Computed properties of Si3GeCl8 (Pm)

This crystal was modelled from SiCl2 (P212121) by replacing 25% of the Si by Ge in an ordered pattern.

We optimised the atoms and lattice with plane-wave HSE06+D3 in VASP, keeping the symmetry. We then ran G0W0@HSE06 (VASP) on the result. For comparison we relaxed it with r2SCAN+D3(BJ) (our DFT code).

Computing times, on virtual CPUs of a shared AMD EPYC server
Method | k-points | One run
HSE06+D3 (VASP) | 3×2×1 | not given
r2SCAN+D3(BJ) (our DFT code) | 7×4×2 | 73 s on 1 CPU
DSH (VASP) | 4×2×1 | not given
G0W0@HSE06 (VASP) | 3×2×1 | not given
evGW@r2SCAN (VASP) | 3×2×1 | not given
One run is the wall time to compute the 12-atom cell from scratch, at fixed geometry with those k-points, plus any analysis of its bands, orbitals and charges, which differs between methods. One run of DSH (VASP) leaves out the run for its permittivity. Semilocal runs correct the energies, forces and stresses of HSE06+D3 (VASP) for a coarse k-mesh, and a single run's time leaves them out.

The G0W0@HSE06 gap is rough, as its basis and k-mesh aren't fully converged. HSE06+D3 (VASP): In tests on layered crystals, this functional mostly had a layer's own lattice within 1%, but put the layers 2 to 3% too far apart. The HSE06+D3 k-mesh is coarse, which can put its gap about 0.1 eV off.

Property | HSE06+D3 | G0W0@HSE06 | r2SCAN+D3(BJ)
Band gap (eV) | 2.91 | 4.18 | 2.13
Formation energy (eV/atom) | n/a | n/a | −1.106
Volume per atom (Å³) | 29.85 | n/a | 27.97
Harmonic-mean electron mass (m_e) | n/a | n/a | 0.414

In HSE06+D3 the gap is indirect; the valence edge is mainly Cl p and Si p; the conduction edge is mainly Si p and Si s. evGW@r2SCAN tends to overestimate gaps. The self-consistent evGW@r2SCAN in the program VASP gives a band gap of 4.54 eV. Local-orbital LDA in the program CP2K disagrees on the volume per atom, giving 25.25 Å³.

At 0 K, HSE06+D3 finds no imaginary vibration at the zone centre.

The crystal is monoclinic (Pm). Its primitive cell in POSCAR format:
Si3GeCl8
1.0
4.0258 0 0
0 6.7951 -0.0338
0 -0.0666 13.0925
Ge Si Cl
1 3 8
Direct
0 0.1685 0.0112
0.5 0.8352 0.5115
0.5 0.353 0.9877
0 0.6551 0.4886
0 0.0505 0.1625
0.5 0.9452 0.6573
0.5 0.4536 0.842
0 0.543 0.3433
0 0.9274 0.9042
0.5 0.0591 0.4088
0.5 0.5779 0.0909
0 0.4315 0.5919